Cr5Fe (Cmmm)

This crystal was built from Cr5Co (Cmmm) by replacing Co by Fe.

We optimised the atoms and lattice with plane-wave PBEsol, keeping the symmetry. For comparison we relaxed it with the machine-learned potential PET-OMat-S.

Computing times, on virtual CPUs of a shared AMD EPYC server
Method | k-points | One run
PBEsol | 10×10×13 | 1.9 min on 1 CPU
PET-OMat-S | n/a | 2 s on 1 CPU
PBEsol+DMFT (w2dynamics) | 14×10×10 | not given
One run is the wall time to compute the 6-atom cell from scratch, at fixed geometry with those k-points, plus any analysis of its bands, orbitals and charges, which differs between methods. DMFT's k-points and times are for primitive cells, which can have fewer atoms, and one run covers its bands and all the iterations of its loop.

The density of states is a broadened average over interpolated bands, and can be 20% or more from the value at the Fermi level itself. Bulk Cr5Fe was computed with parallel spins. At its relaxed geometry under PBEsol, one antiparallel start ends within 15 meV per magnetic atom, so the true order is left open.

The crystal is orthorhombic (Cmmm). Its primitive cell in extended XYZ format, in Å:
6
Lattice="1.9813 -5.9268 0 1.9813 5.9268 0 0 0 2.8243" pbc="T T T"
Cr 0 0 0
Cr 1.981 -1.988 0
Cr 1.981 1.988 0
Cr 1.981 -3.979 1.412
Cr 1.981 3.979 1.412
Fe 1.981 0 1.412

At 0 K, PET-OMat-S finds no imaginary vibration in a supercell of 12 atoms. In PBEsol it is unstable against its elements.

Property | PBEsol | PET-OMat-S
Formation energy (eV/atom) | 0.059 | 0.068
Spin moment per atom (μB) | 0.29 | n/a
Volume per atom (Å³) | 11.06 | 11.48
Bulk modulus (GPa) | n/a | 185
Density of states at E_F (states/eV per atom) | 1.02 | n/a

It has no band gap in PBEsol, and the states at the Fermi level are mainly Cr d and Fe d. The hybrid HSEsol in a DFT program has no result, as its electronic state failed the program's own checks. The hybrid HSE06 in a DFT program has no result, as its electronic state failed the program's own checks. Dynamical mean-field theory (PBEsol+DMFT in w2dynamics; U = 4.5 eV and J = 0.7 eV on Cr d; U = 6.6 eV and J = 0.82 eV on Fe d) describes the paramagnet at 600 K. Such results depend on U and J. The paramagnet is a metal whose quasiparticles are damped, so its mass enhancement is rough. It has a mass enhancement of 1.9 and unscreened d moments of up to 1.1 μB.